Relaxed structures: Pt2NiCuAl4

In Pt2NiCuAl4, one Pt atom in 8 (next to 8 Al, 2 Cu, 1 Ni and 3 Pt) was replaced by Zn, Ga or Pb. All runs used one cell of 32 atoms, in which the atoms and the lattice relaxed.

Pt2NiCuAl4 (C2), relaxed in PBE:
{"group": "C2", "cell": {"a": 5.963, "b": 11.806, "c": 3.129, "beta": 90.03}, "sites": [["Al", "4c", 0.2336, 0.6224, 0.4997], ["Al", "4c", 0.2416, 0.378, 0.5001], ["Cu", "2a", 0, 0.7536, 0], ["Ni", "2a", 0, 0.4986, 0], ["Pt", "2a", 0, 0.2484, 0], ["Pt", "2a", 0, 0.9985, 0]]}

Zn substituting for Pt (next to 8 Al, 2 Cu, 1 Ni and 3 Pt) in Pt2NiCuAl4 (C2), 1 in 8, relaxed in PBE:
32
Lattice="3.0589 -3.0185 5.9765 -3.0589 3.0185 5.9765 -6.1096 -6.0285 0" pbc="T T T"
Ni -3.055 -3.014 0.033
Al -4.622 -4.446 1.464
Al -1.488 -1.583 1.464
Cu 0 0 2.928
Pt -3.055 -3.014 3.009
Al -4.606 -7.38 4.536
Al -4.607 -4.588 4.501
Al -1.521 -4.603 4.505
Al -4.589 -1.425 4.505
Al -1.503 -1.441 4.501
Al -1.504 1.352 4.536
Ni -3.086 -5.994 5.981
Pt 0.019 -3.057 6.008
Pt -6.128 -2.972 6.008
Pt -3.055 -3.014 6.001
Ni -3.024 -0.034 5.981
Ni 0 0 6.028
Al -4.573 -7.511 7.409
Al -1.539 -4.595 7.445
Al -4.605 -4.545 7.418
Al -1.505 -1.483 7.418
Al -4.571 -1.434 7.445
Al -1.536 1.483 7.409
Cu -6.134 -3.001 8.914
Cu -3.055 -3.014 8.908
Cu 0.025 -3.027 8.914
Pt -3.187 -6.027 8.998
Pt -2.923 -0.001 8.998
Zn 0 0 9.044
Al -4.578 -4.352 10.515
Al -1.532 -1.677 10.515
Pt 0 0 11.866

Ga substituting for Pt (next to 8 Al, 2 Cu, 1 Ni and 3 Pt) in Pt2NiCuAl4 (C2), 1 in 8, relaxed in PBE:
32
Lattice="3.0756 -3.0097 5.982 -3.0756 3.0097 5.982 -6.1505 -6.0189 0" pbc="T T T"
Ni -3.075 -3.009 0.046
Al -4.64 -4.452 1.464
Al -1.51 -1.567 1.464
Cu 0 0 2.936
Pt -3.075 -3.009 3.009
Al -4.666 -7.357 4.545
Al -4.625 -4.586 4.506
Al -1.535 -4.59 4.516
Al -4.616 -1.429 4.516
Al -1.526 -1.433 4.506
Al -1.484 1.338 4.545
Ni -3.098 -6.007 5.973
Pt -6.174 -3.006 6.026
Pt -3.075 -3.009 5.998
Pt 0.023 -3.013 6.026
Ni -3.053 -0.012 5.973
Ni 0 0 6.052
Al -4.572 -7.507 7.414
Al -1.541 -4.58 7.444
Al -4.602 -4.539 7.415
Al -1.548 -1.48 7.415
Al -4.61 -1.439 7.444
Al -1.579 1.488 7.414
Cu -6.166 -3.007 8.93
Cu -3.075 -3.009 8.913
Cu 0.015 -3.012 8.93
Pt -3.163 -6.013 9.006
Pt -2.987 -0.006 9.006
Ga 0 0 9.041
Al -4.57 -4.343 10.537
Al -1.58 -1.675 10.537
Pt 0 0 11.838

Pb substituting for Pt (next to 8 Al, 2 Cu, 1 Ni and 3 Pt) in Pt2NiCuAl4 (C2), 1 in 8, relaxed in PBE:
32
Lattice="3.2596 -2.8861 6.1417 -3.2596 2.8861 6.1417 -6.4966 -5.747 0" pbc="T T T"
Ni -3.248 -2.873 0.197
Al -4.891 -4.3 1.529
Al -1.605 -1.447 1.529
Pt -3.248 -2.873 3.026
Cu -3.167 -5.726 3.113
Pt 0.038 -2.906 3.133
Pt -6.534 -2.841 3.133
Cu -3.33 -0.021 3.113
Cu 0 0 3.062
Al -4.899 -4.374 4.592
Al -1.598 -1.373 4.592
Al -7.944 -4.431 4.745
Al -1.539 -4.359 4.656
Al -4.957 -1.388 4.656
Al 1.447 -1.316 4.745
Ni -3.144 -5.809 5.892
Ni -3.353 0.062 5.892
Pt -3.248 -2.873 5.959
Ni 0 0 6.234
Pt -6.447 -2.98 6.404
Pt -0.049 -2.767 6.404
Al -4.628 -7.183 7.53
Al -4.599 -4.379 7.469
Al -1.898 -1.368 7.469
Al -1.869 1.436 7.53
Al -1.666 -4.374 7.631
Al -4.831 -1.373 7.631
Cu -3.248 -2.873 9.155
Pb 0 0 9.183
Al -4.618 -4.22 10.946
Al -1.879 -1.527 10.946
Pt 0 0 12.152
